Relaxed structures: YCr2Ga2

In YCr2Ga2, every Y atom was replaced by La, Er or Lu. Each began in the structure of YCr2Ga2, and the atoms and the lattice relaxed within its symmetry.

YCr2Ga2 (I4/mmm), spin-polarized, unstable to distortion according to a learned potential, relaxed in PBEsol (VASP):
{"group": "I4/mmm", "cell": {"a": 3.793, "c": 11.685}, "sites": [["Cr", "4d", 0, 0.5, 0.25], ["Ga", "4e", 0, 0, 0.3934], ["Y", "2a", 0, 0, 0]]}
